Crystal record: Ag4CuNiSn2 (Pmm2)

The starting structure is that of Ag3Sn (Pmmn), with 1/6 of the Ag replaced by Cu and 1/6 of the Ag replaced by Ni in one ordered arrangement.

The geometry is from PBE (420 eV cutoff) under symmetry constraints. Values from the machine-learned potential MACE-MPA-0 and r2SCAN follow a separate relaxation.

Computing times, on virtual CPUs of a shared Intel Xeon (Granite Rapids) server
Method | k-points | One run
PBE | 9×7×8 | 2.9 min on 2 CPUs
r2SCAN | 9×7×8 | 1.7 min on 8 CPUs
MACE-MPA-0 | n/a | under 1 s on 1 CPU
One run is the wall time to compute the 8-atom cell from scratch, at fixed geometry with those k-points, plus any analysis of its bands, orbitals and charges, which differs between methods.

A machine-learned potential finds that this structure, once disturbed, distorts and gains at least 18 meV per atom. The density of states is a broadened average over interpolated bands, and can be 20% or more from the value at the Fermi level itself. The properties listed below are for a state with no moment on Ni.

Property | Method and value
Formation energy (eV/atom) | PBE gives 0.045, MACE-MPA-0 gives 0.038, r2SCAN gives 0.097
Volume per atom (Å³) | PBE gives 17.52, MACE-MPA-0 gives 17.46, r2SCAN gives 16.96
Bulk modulus (GPa) | MACE-MPA-0 gives 83
Density of states at E_F (states/eV per atom) | PBE gives 0.35, r2SCAN gives 0.33

It has no band gap in PBE.

At 0 K, MACE-MPA-0 finds no imaginary vibration in a supercell of 64 atoms. In PBE it is unstable against its elements.

The crystal is orthorhombic, Pmm2 (No. 25), with a = 4.653 Å, b = 5.708 Å, c = 5.278 Å. Its sites are Ni 1c (1/2, 0, 0.646); Cu 1b (0, 1/2, 0.324); Ag 2g (0, 0.249, 0.849), 2h (1/2, 0.248, 0.157); Sn 1a (0, 0, 0.372), 1d (1/2, 1/2, 0.646).